Hexagonal CePdSi from first principles

CePdSi was modelled from CeNiGe (P63/mmc) by replacing Ge by Si, then replacing Ni by Pd.

The geometry is from r2SCAN (VASP, 500 eV cutoff) under symmetry constraints. Values from PBEsol (VASP) and the machine-learned potential SevenNet-0 follow a separate relaxation.

Computing times, on virtual CPUs of a shared AMD EPYC server
Method | k-points | One run
r2SCAN (VASP) | 10×10×5 | 5 min on 2 CPUs
PBEsol (VASP) | 10×10×5 | 2.3 min on 1 CPU
SevenNet-0 | n/a | under 1 s on 1 CPU
One run is the wall time to compute the 6-atom cell from scratch, at fixed geometry with those k-points, plus any analysis of its bands, orbitals and charges, which differs between methods.

Property | Method and value
Formation energy (eV/atom) | r2SCAN gives −0.924, PBEsol gives −0.871, SevenNet-0 gives −0.912
Volume per atom (Å³) | r2SCAN gives 20.52, PBEsol gives 19.82, SevenNet-0 gives 20.63
Bulk modulus (GPa) | r2SCAN gives 106, PBEsol gives 110, SevenNet-0 gives 101
Shear modulus (GPa) | r2SCAN gives 39, PBEsol gives 40, SevenNet-0 gives 24
Debye temperature from elasticity (K) | r2SCAN gives 279, PBEsol gives 282, SevenNet-0 gives 220

It has no band gap in r2SCAN.

At 0 K, SevenNet-0 finds no imaginary vibration in a supercell of 24 atoms.

data_CePdSi
_symmetry_space_group_name_H-M 'P63/mmc'
_symmetry_Int_Tables_number 194
_cell_length_a 4.273
_cell_length_b 4.273
_cell_length_c 7.788
_cell_angle_alpha 90
_cell_angle_beta 90
_cell_angle_gamma 120
loop_
_atom_site_label
_atom_site_fract_x
_atom_site_fract_y
_atom_site_fract_z
Pd1 0.3333 0.6667 0.25
Si1 0.6667 0.3333 0.25
Ce1 0 0 0